Hf2PdZn (P4/mmm)

Hf2PdZn was built from Ti2PtZn (P4/mmm; itself made from CuZr by substitution) by replacing Pt by Pd, then replacing Ti by Hf.

Method
Structure relaxed by PBEsol in the program Quantum ESPRESSO. Relaxed separately: the machine-learned potential MACE-MPA-0.

Computing times, on virtual CPUs of a shared server
Method | k-points | One run
PBEsol (Quantum ESPRESSO) | 12×12×6 | 46 s on 8 CPUs
r2SCAN (VASP) | 12×12×6 | not given
MACE-MPA-0 | n/a | under 1 s on 1 CPU
One run is the wall time to compute the 4-atom cell from scratch, at fixed geometry with those k-points, plus any analysis of its bands, orbitals and charges, which differs between methods.

The density of states is a broadened average over interpolated bands, and can be 20% or more from the value at the Fermi level itself.

Structure
The crystal is tetragonal (P4/mmm). Its primitive cell in POSCAR format:
Hf2PdZn
1.0
3.3243 0 0
0 3.3243 0
0 0 6.3154
Hf Zn Pd
2 1 1
Direct
0.5 0.5 0.2493
0.5 0.5 0.7507
0 0 0
0 0 0.5

Properties
Method | Formation energy (eV/atom) | Volume per atom (Å³) | Bulk modulus (GPa) | Density of states within 0.4 eV of E_F (states/eV per atom)
PBEsol | −0.425 | 17.45 | n/a | 0.76
MACE-MPA-0 | −0.411 | 18.20 | 117 | n/a

It has no band gap in PBEsol.

Stability
At 0 K, MACE-MPA-0 finds it unstable, with imaginary vibration in a supercell of 16 atoms (down to 26i cm⁻¹).